Relaxed structures: Ta2O5

Biaxial strain was applied to Ta2O5 in the (100) plane. Positive strain is tensile. The atoms and the rest of the lattice relaxed, so that the only stress is the imposed one.

Ta2O5 (Pmmn), +0.75% biaxial strain in the (100) plane, relaxed in PBE (VASP):
{"group": "Pmmn", "origin": 2, "cell": {"a": 3.847, "b": 13.225, "c": 3.934}, "sites": [["O", "2a", 0.25, 0.25, 0.9929], ["O", "4e", 0.25, 0.1029, 0.491], ["O", "4e", 0.25, 0.5642, 0.0024], ["Ta", "4e", 0.25, 0.1049, 0.9658]]}

Ta2O5 (Pmmn), +1.5% biaxial strain in the (100) plane, relaxed in PBE (VASP):
{"group": "Pmmn", "origin": 2, "cell": {"a": 3.826, "b": 13.323, "c": 3.964}, "sites": [["O", "2a", 0.25, 0.25, 0.9919], ["O", "4e", 0.25, 0.1039, 0.4915], ["O", "4e", 0.25, 0.5637, 0.0018], ["Ta", "4e", 0.25, 0.1056, 0.9604]]}

Ta2O5 (Pmmn), +1.5% biaxial strain in the (100) plane, other dimensions held, relaxed in PBE (VASP):
{"group": "Pmmn", "origin": 2, "cell": {"a": 3.87, "b": 13.323, "c": 3.964}, "sites": [["O", "2a", 0.25, 0.25, 0.9926], ["O", "4e", 0.25, 0.1033, 0.4929], ["O", "4e", 0.25, 0.5642, 0.0024], ["Ta", "4e", 0.25, 0.1051, 0.9624]]}
